Relaxed structures: CdHgSTe

The amount of Au in strained CdHgSTe was varied, by putting it in place of one Cd atom in cells of 32 and 16 atoms. In each cell the atoms and the lattice normal to the strained plane relaxed.

CdHgSTe (Pmm2), under +2% of biaxial strain in the (001) plane ({001} on the underlying tetragonal axes), relaxed in PBE (VASP):
{"group": "Pmm2", "cell": {"a": 4.55, "b": 4.56, "c": 6.109}, "sites": [["Cd", "1a", 0, 0, 0.0303], ["Hg", "1d", 0.5, 0.5, 0.4734], ["S", "1c", 0.5, 0, 0.2449], ["Te", "1b", 0, 0.5, 0.7514]]}

CdHgSTe (Pmm2), under +2% of biaxial strain in the (001) plane ({001} on the underlying tetragonal axes), relaxed in r2SCAN (VASP):
{"group": "Pmm2", "cell": {"a": 4.55, "b": 4.56, "c": 5.926}, "sites": [["Cd", "1a", 0, 0, 0.0319], ["Hg", "1d", 0.5, 0.5, 0.4727], ["S", "1c", 0.5, 0, 0.2446], ["Te", "1b", 0, 0.5, 0.7508]]}

CdHgSTe (Pmm2), under +2% of biaxial strain in the (001) plane ({001} on the underlying tetragonal axes), relaxed in RPBE (SIESTA):
{"group": "Pmm2", "cell": {"a": 4.55, "b": 4.56, "c": 6.176}, "sites": [["Cd", "1a", 0, 0, 0.0321], ["Hg", "1d", 0.5, 0.5, 0.47], ["S", "1c", 0.5, 0, 0.2479], ["Te", "1b", 0, 0.5, 0.75]]}

Au substituting for Cd in CdHgSTe (Pmm2), under +2% of biaxial strain in the (001) plane ({001} on the underlying tetragonal axes), 12.5% Au, spin-polarized, relaxed in PBE (VASP):
{"group": "Fmm2", "cell": {"a": 18.2, "b": 18.241, "c": 12.124}, "sites": [["Au", "4a", 0, 0, 0.0341], ["Cd", "4a", 0, 0, 0.5149], ["Cd", "8b", 0.25, 0.25, 0.0146], ["Cd", "8c", 0, 0.2473, 0.0114], ["Cd", "8d", 0.2496, 0, 0.515], ["Hg", "16e", 0.1213, 0.1258, 0.7376], ["Hg", "16e", 0.1254, 0.1245, 0.2351], ["S", "8d", 0.1229, 0, 0.1191], ["S", "8d", 0.1247, 0, 0.6224], ["S", "16e", 0.1244, 0.2498, 0.1215], ["Te", "8c", 0, 0.1166, 0.8827], ["Te", "8c", 0, 0.1256, 0.374], ["Te", "16e", 0.2489, 0.1249, 0.874]]}

Au substituting for Cd in CdHgSTe (Pmm2), under +2% of biaxial strain in the (001) plane ({001} on the underlying tetragonal axes), 12.5% Au, spin-polarized, relaxed in RPBE (SIESTA):
{"group": "Fmm2", "cell": {"a": 18.2, "b": 18.241, "c": 12.252}, "sites": [["Au", "4a", 0, 0, 0.0393], ["Cd", "4a", 0, 0, 0.5156], ["Cd", "8b", 0.25, 0.25, 0.0164], ["Cd", "8c", 0, 0.2482, 0.0129], ["Cd", "8d", 0.2474, 0, 0.5139], ["Hg", "16e", 0.1221, 0.1247, 0.7382], ["Hg", "16e", 0.1246, 0.1247, 0.2306], ["S", "8d", 0.124, 0, 0.6244], ["S", "8d", 0.1262, 0, 0.12], ["S", "16e", 0.1243, 0.2491, 0.6233], ["Te", "8c", 0, 0.1178, 0.8819], ["Te", "8c", 0, 0.1254, 0.3726], ["Te", "16e", 0.2496, 0.1254, 0.3731]]}

Au substituting for Cd in CdHgSTe (Pmm2), under +2% of biaxial strain in the (001) plane ({001} on the underlying tetragonal axes), 25% Au, relaxed in PBE (VASP):
16
Lattice="-4.5501 -4.5602 6.0005 4.5501 -4.5602 -6.0005 4.5501 4.5602 6.0005" pbc="T T T"
Te 4.55 -2.287 -1.534
Cd 0 -4.56 0.138
Cd 4.55 0 0.141
Au 0 0 0.369
S 2.241 0 1.421
S 6.859 0 1.421
S 2.276 -4.56 1.457
Hg 2.327 -2.264 2.832
Hg 6.773 -2.264 2.832
Te 0 -2.273 4.466
Te 4.55 -2.397 4.585
Te 4.55 2.397 4.585
Cd 0 0 6.168
S 2.274 0 7.458
Hg -2.223 -2.296 8.832
Hg 2.223 -2.296 8.832

Au substituting for Cd in CdHgSTe (Pmm2), under +2% of biaxial strain in the (001) plane ({001} on the underlying tetragonal axes), 25% Au, relaxed in r2SCAN (VASP):
16
Lattice="-4.5501 -4.5602 5.8117 4.5501 -4.5602 -5.8117 4.5501 4.5602 5.8117" pbc="T T T"
Te 4.55 -2.294 -1.5
Cd 0 -4.56 0.147
Cd 4.55 0 0.119
Au 0 0 0.403
S 2.278 -4.56 1.413
S 2.252 0 1.369
S 6.848 0 1.369
Hg 2.334 -2.26 2.737
Hg 6.766 -2.26 2.737
Te 0 -2.266 4.311
Te 4.55 -2.392 4.447
Te 4.55 2.392 4.447
Cd 0 0 5.984
S 2.272 0 7.225
Hg -2.216 -2.3 8.549
Hg 2.216 -2.3 8.549

Au substituting for Cd in CdHgSTe (Pmm2), under +2% of biaxial strain in the (001) plane ({001} on the underlying tetragonal axes), 25% Au, relaxed in RPBE (SIESTA):
16
Lattice="-4.5501 -4.5602 6.0656 4.5501 -4.5602 -6.0656 4.5501 4.5602 6.0656" pbc="T T T"
Te 4.55 -2.287 -1.546
Cd 0 -4.56 0.132
Cd 4.55 0 0.162
Au 0 0 0.41
S 2.27 -4.56 1.48
S 2.28 0 1.475
S 6.82 0 1.475
Hg 2.309 -2.275 2.837
Hg 6.791 -2.275 2.837
Te 0 -2.273 4.519
Te 4.55 -2.388 4.601
Te 4.55 2.388 4.601
Cd 0 0 6.255
S 2.28 0 7.546
Hg -2.241 -2.285 8.903
Hg 2.241 -2.285 8.903
